Relaxed structures: As2Se3

In a sheet of As2Se3, a fraction x of the Se atoms was replaced by Te. Every composition used one cell of 10 atoms with 6 of these sites, and the atoms and the in-plane lattice relaxed.

A sheet of As4TeSe5, relaxed in PBEsol (VASP):
10
Lattice="4.1652 0.0367 0 -0.0038 12.1262 0 0 0 15.9886" pbc="T T F"
Se 2.183 10.236 6.471
Se 2.157 4.86 6.555
As 3.717 11.968 7.306
As 3.711 3.138 7.378
Se 0.237 7.562 7.481
Se 2.253 1.462 8.467
As 1.751 5.969 8.626
As 1.671 9.234 8.573
Se 0.103 10.941 9.404
Te 0.112 4.123 9.681

A sheet of As4Te3Se3, relaxed in PBEsol (VASP):
10
Lattice="4.2034 0.0184 0 -0.0545 12.4607 0 0 0 16.0812" pbc="T T F"
Se 2.167 4.938 6.578
Se 2.143 10.577 6.578
As 3.725 3.193 7.378
Te 0.144 7.749 7.36
As 3.685 12.335 7.378
Se 2.252 1.527 8.475
As 1.762 6.033 8.655
As 1.747 9.479 8.655
Te 0.087 4.192 9.675
Te 0.056 11.304 9.675

A sheet of As2Te3, relaxed in PBEsol (VASP):
10
Lattice="4.2544 0.0186 0 -0.0567 12.9432 0 0 0 16.22" pbc="T T F"
Te 2.182 5.223 6.497
Te 2.157 10.892 6.497
As 3.882 3.347 7.433
As 3.841 12.783 7.433
Te 0.103 8.049 7.518
Te 2.258 1.586 8.702
As 1.742 6.302 8.787
As 1.726 9.809 8.787
Te 0.058 4.411 9.723
Te 0.027 11.685 9.723
